Relaxed structures: Zr2Ti2Cr3N7

The amount of S in Zr2Ti2Cr3N7 was varied, by putting it in place of one N atom (site 4 of 7) in cells of 42 and 14 atoms. In each cell the atoms and the lattice relaxed.

S substituting for N (site 4 of 7) in Zr2Ti2Cr3N7 (R3m), 4.76% S, spin-polarized, relaxed in PBEsol:
42
Lattice="-4.6069 -2.6598 0.0001 -4.6069 2.6598 0.0002 1.5361 -0.8869 -16.9837" pbc="T T T"
Cr -4.606 -0.888 -16.806
Cr -1.534 -0.887 -16.806
Cr -3.073 1.774 -16.806
N -3.071 -1.774 -15.603
N -4.606 0.887 -15.603
N -1.534 0.886 -15.607
Cr -6.142 -0.002 -14.467
Cr -3.07 0.001 -14.467
Cr -0.001 0.001 -14.464
N -4.604 -0.885 -13.403
N -1.535 -0.89 -13.403
N -3.073 1.774 -13.404
Ti -3.07 -1.773 -12.24
Ti -4.607 0.885 -12.24
Ti -1.537 0.887 -12.229
N -6.142 -0.044 -11.038
N -3.033 0.022 -11.039
N -0.038 0.022 -11.039
Cr -1.538 -1.016 -10.06
Cr -4.496 -0.82 -10.06
Cr -3.183 1.838 -10.058
S -1.535 0.886 -8.779
N -3.071 -1.773 -8.7
N -4.607 0.887 -8.7
Ti -3.232 -0.095 -7.404
Ti 0.163 -0.094 -7.405
Ti -6.141 0.187 -7.404
N -4.634 -0.903 -6.287
N -1.535 -0.855 -6.288
N -3.043 1.757 -6.287
Zr -3.071 -1.773 -4.888
Zr -4.607 0.886 -4.888
Zr -1.535 0.886 -4.938
N -6.142 -0.002 -3.508
N -3.07 0.001 -3.508
N -0.001 0.001 -3.508
Zr -4.609 -0.888 -2.139
Zr -1.535 -0.884 -2.139
Zr -3.068 1.772 -2.139
N -3.071 -1.774 -0.794
N -4.606 0.887 -0.794
N -1.536 0.887 -0.789

S substituting for N (site 4 of 7) in Zr2Ti2Cr3N7 (R3m), 4.76% S, spin-polarized, relaxed in r2SCAN:
42
Lattice="-4.6385 -2.6779 0 -4.6386 2.6781 0 1.5461 -0.8926 -17.3638" pbc="T T T"
Cr -4.638 -0.894 -17.143
Cr -1.545 -0.892 -17.143
Cr -3.094 1.786 -17.148
N -3.092 -1.785 -15.978
N -4.639 0.893 -15.978
N -1.547 0.893 -15.979
Cr -6.185 -0.001 -14.771
Cr -3.091 0.001 -14.771
Cr -0.002 0.001 -14.774
N -4.64 -0.893 -13.678
N -1.546 -0.891 -13.678
N -3.092 1.785 -13.679
Ti -3.092 -1.786 -12.505
Ti -4.638 0.893 -12.505
Ti -1.546 0.893 -12.476
N -6.184 -0.029 -11.287
N -3.067 0.014 -11.287
N -0.025 0.014 -11.287
Cr -1.546 -1.017 -10.211
Cr -4.531 -0.83 -10.211
Cr -3.2 1.848 -10.211
N -3.092 -1.785 -8.891
N -4.639 0.893 -8.891
S -1.547 0.893 -8.929
Ti -3.262 -0.099 -7.542
Ti 0.17 -0.098 -7.543
Ti -6.184 0.197 -7.542
N -4.665 -0.908 -6.416
N -1.546 -0.862 -6.416
N -3.066 1.77 -6.416
Zr -1.546 0.893 -5.064
Zr -3.093 -1.785 -4.99
Zr -4.639 0.893 -4.99
N -6.185 -0.007 -3.616
N -3.086 0.004 -3.616
N -0.006 0.004 -3.616
Zr -4.641 -0.894 -2.266
Zr -1.546 -0.89 -2.266
Zr -3.091 1.784 -2.266
N -3.092 -1.785 -0.906
N -4.639 0.892 -0.906
N -1.547 0.893 -0.897

S substituting for N (site 4 of 7) in Zr2Ti2Cr3N7 (R3m), 14.3% S, spin-polarized, relaxed in PBEsol:
14
Lattice="-3.0759 0 0 1.538 -2.6638 0 1.538 0.8879 17.6775" pbc="T T T"
Cr 0 0 0.154
N -1.538 -0.888 1.379
Cr 0 -1.776 2.489
N 0 0 3.582
Ti -1.538 -0.888 4.757
N 0 -1.776 5.976
Cr 0 0 6.824
S -1.538 -0.888 8.614
Ti 0 -1.776 10.345
N 0 0 11.397
Zr 1.538 -0.888 12.768
N 0 -1.776 14.171
Zr 0 0 15.553
N 1.538 -0.888 16.895

S substituting for N (site 4 of 7) in Zr2Ti2Cr3N7 (R3m), 14.3% S, spin-polarized, relaxed in r2SCAN:
14
Lattice="-3.1107 0 0 1.5554 -2.694 0 1.5554 0.898 17.9517" pbc="T T T"
Cr 0 0 0.214
N -1.555 -0.898 1.384
Cr 0 -1.796 2.579
N 0 0 3.682
Ti -1.555 -0.898 4.867
N 0 -1.796 6.085
Cr 0 0 7.041
S -1.555 -0.898 8.74
Ti 0 -1.796 10.511
N 0 0 11.548
Zr 1.555 -0.898 12.943
N 0 -1.796 14.348
Zr 0 0 15.696
N 1.555 -0.898 17.048
